Relaxed structures: PbSiCSn

In PbSiCSn, every Si atom was replaced by Mo or Ta. Each began in the structure of PbSiCSn, and the atoms and the lattice relaxed within its symmetry.

PbSiCSn (P3m1), unstable to distortion according to a learned potential, relaxed in rev-vdW-DF2 (VASP):
{"group": "P3m1", "cell": {"a": 3.356, "c": 26.507}, "sites": [["C", "1a", 0, 0, 0.1369], ["C", "1c", "2/3", "1/3", 0.0185], ["C", "1c", "2/3", "1/3", 0.6972], ["Pb", "1a", 0, 0, 0.5416], ["Pb", "1a", 0, 0, 0.8903], ["Pb", "1c", "2/3", "1/3", 0.3058], ["Si", "1a", 0, 0, 0.2059], ["Si", "1a", 0, 0, 0.9965], ["Si", "1c", "2/3", "1/3", 0.765], ["Sn", "1a", 0, 0, 0.661], ["Sn", "1c", "2/3", "1/3", 0.1027], ["Sn", "1c", "2/3", "1/3", 0.4285]]}

PbMoCSn (P3m1), unstable to distortion according to a learned potential, relaxed in rev-vdW-DF2 (VASP):
{"group": "P3m1", "cell": {"a": 3.37, "c": 25.381}, "sites": [["C", "1a", 0, 0, 0.1417], ["C", "1c", "2/3", "1/3", 0.7116], ["C", "1c", "2/3", "1/3", 0.9819], ["Mo", "1a", 0, 0, 0.2145], ["Mo", "1a", 0, 0, 0.9915], ["Mo", "1c", "2/3", "1/3", 0.7862], ["Pb", "1a", 0, 0, 0.5453], ["Pb", "1a", 0, 0, 0.8769], ["Pb", "1c", "2/3", "1/3", 0.3063], ["Sn", "1a", 0, 0, 0.6707], ["Sn", "1c", "2/3", "1/3", 0.0943], ["Sn", "1c", "2/3", "1/3", 0.4289]]}

PbTaCSn (P3m1), unstable to distortion according to a learned potential, relaxed in rev-vdW-DF2 (VASP):
{"group": "P3m1", "cell": {"a": 3.354, "c": 26.126}, "sites": [["C", "1a", 0, 0, 0.137], ["C", "1c", "2/3", "1/3", 0.0145], ["C", "1c", "2/3", "1/3", 0.7014], ["Pb", "1a", 0, 0, 0.5462], ["Pb", "1a", 0, 0, 0.8724], ["Pb", "1c", "2/3", "1/3", 0.3089], ["Sn", "1a", 0, 0, 0.6646], ["Sn", "1c", "2/3", "1/3", 0.1028], ["Sn", "1c", "2/3", "1/3", 0.4266], ["Ta", "1a", 0, 0, 0.2143], ["Ta", "1a", 0, 0, 0.9845], ["Ta", "1c", "2/3", "1/3", 0.7769]]}
